Relaxed structures: LiHg3

The amount of Mg in strained LiHg3 was varied, by putting it in place of one Li atom in cells of 24 and 16 atoms. In each cell the atoms and the lattice normal to the strained plane relaxed.

Mg substituting for Li in LiHg3 (P63/mmc), under +1.2% of biaxial strain in the (0001) plane, 16.7% Mg, relaxed in PBEsol:
{"group": "R32", "cell": {"a": 10.942, "c": 14.238}, "sites": [["Hg", "9d", 0, 0.161, 0], ["Hg", "9e", 0, 0.5027, 0.5], ["Hg", "18f", 0.0005, 0.1644, 0.6676], ["Hg", "18f", 0.0033, 0.5074, 0.8329], ["Li", "6c", 0, 0, 0.1668], ["Li", "9d", 0, 0.6672, 0], ["Mg", "3b", 0, 0, 0.5]]}

Mg substituting for Li in LiHg3 (P63/mmc), under +1.2% of biaxial strain in the (0001) plane, 25% Mg, relaxed in PBEsol:
{"group": "P-6m2", "cell": {"a": 6.318, "c": 9.541}, "sites": [["Hg", "3j", 0.1715, 0.343, 0], ["Hg", "3k", 0.1722, 0.3443, 0.5], ["Hg", "6n", 0.34, 0.17, 0.2536], ["Li", "1f", "2/3", "1/3", 0.5], ["Li", "2h", "1/3", "2/3", 0.2511], ["Mg", "1e", "2/3", "1/3", 0]]}
